Relaxed structures: In6SbAs2P3

In In6SbAs2P3, one In atom in 18 (next to 2 As, 1 P and 1 Sb) was replaced by Fe or Sn. All runs used one cell of 36 atoms, in which the atoms and the lattice relaxed.

Fe substituting for In (next to 2 As, 1 P and 1 Sb) in In6SbAs2P3 (P31m), 1 in 18, spin-polarized, relaxed in r2SCAN:
36
Lattice="-7.3902 0 -7.0329 -3.6933 -6.3971 7.031 -3.6933 6.3971 7.031" pbc="T T T"
P -8.654 -2.132 -2.642
P -4.91 0.024 -2.648
P -8.609 2.097 -2.644
In -8.751 -2.132 -0.091
In -4.832 0.085 -0.082
In -8.577 2.053 -0.076
As -2.38 -0.155 0.84
Sb -10.031 4.265 0.834
As -9.855 -4.271 0.9
Sb -6.166 -2.132 0.905
As -9.855 0.006 0.9
As -6.15 2.129 0.905
In -9.852 -4.263 3.547
In -9.852 -0.001 3.547
In -2.455 -0.011 3.508
In -6.145 2.149 3.564
In -6.156 -2.132 3.703
In -9.859 4.265 3.654
P -4.898 -4.296 4.387
P -8.653 -2.132 4.395
P -12.302 0.035 4.387
P -4.898 0.031 4.387
P -8.603 2.109 4.383
P -4.965 4.265 4.523
In -8.525 2.047 6.949
Fe -5.074 4.265 6.868
In -4.871 -4.409 6.951
In -8.735 -2.132 6.951
In -12.271 0.08 6.955
In -4.871 0.144 6.951
Sb -6.15 -2.132 7.942
As -9.844 0.003 7.936
As -6.073 2.288 7.871
In -6.148 2.143 10.539
In -9.839 -0.016 10.595
In -6.176 -2.132 10.754

Fe substituting for In (next to 2 As, 1 P and 1 Sb) in In6SbAs2P3 (P31m), 1 in 18, spin-polarized, relaxed in PBE:
36
Lattice="-7.4598 0 -7.116 -3.7286 -6.4636 7.1146 -3.7286 6.4636 7.1146" pbc="T T T"
P -8.735 -2.155 -2.676
P -4.957 0.021 -2.682
P -8.693 2.12 -2.677
In -8.833 -2.155 -0.105
In -4.872 0.081 -0.092
In -8.663 2.078 -0.085
As -2.379 -0.196 0.841
Sb -10.171 4.309 0.832
As -9.948 -4.316 0.917
Sb -6.222 -2.155 0.925
As -9.948 0.007 0.917
As -6.207 2.151 0.92
In -9.945 -4.307 3.601
In -9.945 -0.002 3.601
In -2.478 -0.012 3.551
In -6.201 2.174 3.62
In -9.953 4.309 3.695
In -6.215 -2.155 3.757
P -4.945 -4.341 4.439
P -8.735 -2.155 4.45
P -12.422 0.034 4.438
P -4.945 0.032 4.439
P -8.686 2.133 4.433
P -5.011 4.309 4.606
Fe -5.122 4.309 6.929
In -4.92 -4.461 7.026
In -8.817 -2.155 7.028
In -12.392 0.076 7.029
In -4.92 0.152 7.026
In -8.601 2.073 7.022
Sb -6.207 -2.155 8.04
As -9.936 0.003 8.035
As -6.107 2.35 7.956
In -9.929 -0.02 10.734
In -6.206 2.166 10.666
In -6.239 -2.155 10.888

Sn substituting for In (next to 2 As, 1 P and 1 Sb) in In6SbAs2P3 (P31m), 1 in 18, relaxed in r2SCAN:
36
Lattice="-7.4539 0 -7.0305 -3.7379 -6.4772 7.0422 -3.7379 6.4772 7.0422" pbc="T T T"
P -8.739 -2.159 -2.654
P -4.962 0.029 -2.657
P -8.676 2.123 -2.651
In -8.827 -2.159 -0.078
In -4.94 0.104 -0.09
In -8.642 2.022 -0.088
As -9.948 -4.31 0.902
Sb -6.219 -2.159 0.903
As -9.948 -0.009 0.902
As -2.49 0.026 0.878
As -6.22 2.167 0.907
Sb -9.916 4.318 0.896
In -9.948 -4.313 3.568
In -9.948 -0.006 3.568
In -2.489 -0.001 3.569
In -6.23 2.143 3.577
In -6.227 -2.159 3.723
In -9.962 4.318 3.736
P -4.958 -4.341 4.38
P -8.744 -2.159 4.396
P -12.414 0.036 4.391
P -4.958 0.023 4.38
P -8.7 2.13 4.385
P -5.003 4.318 4.393
In -4.909 -4.394 6.944
In -4.909 0.076 6.943
In -8.841 -2.159 6.962
In -12.38 0.137 6.954
In -8.678 2.055 6.953
Sn -5.104 4.318 6.977
As -9.958 -0.007 7.95
As -6.227 2.133 7.92
Sb -6.24 -2.159 7.958
In -9.968 0.016 10.619
In -6.227 2.16 10.611
In -6.202 -2.159 10.777

Sn substituting for In (next to 2 As, 1 P and 1 Sb) in In6SbAs2P3 (P31m), 1 in 18, relaxed in PBE:
36
Lattice="-7.5461 0 -7.1037 -3.7766 -6.542 7.1075 -3.7766 6.542 7.1075" pbc="T T T"
P -8.84 -2.181 -2.686
P -5.023 0.03 -2.688
P -8.783 2.145 -2.687
In -8.933 -2.181 -0.084
In -5 0.096 -0.098
In -8.742 2.04 -0.099
As -10.066 -4.355 0.904
Sb -6.299 -2.181 0.906
As -10.066 -0.007 0.904
As -2.523 0.02 0.883
As -6.291 2.186 0.907
Sb -10.014 4.361 0.904
In -10.064 -4.355 3.603
In -10.064 -0.007 3.603
In -2.514 -0.005 3.608
In -6.303 2.163 3.609
In -6.301 -2.181 3.757
In -10.074 4.361 3.772
P -5.015 -4.382 4.415
P -8.845 -2.181 4.432
P -12.559 0.035 4.421
P -5.015 0.021 4.415
P -8.8 2.15 4.419
P -5.064 4.361 4.437
In -4.957 -4.443 7.005
In -8.935 -2.181 7.022
In -12.519 0.14 7.008
In -4.957 0.082 7.005
In -8.776 2.084 7.01
Sn -5.138 4.361 7.048
Sb -6.305 -2.181 8.024
As -10.068 -0.005 8.014
As -6.299 2.161 7.991
In -10.079 0.017 10.717
In -6.29 2.186 10.715
In -6.27 -2.181 10.875
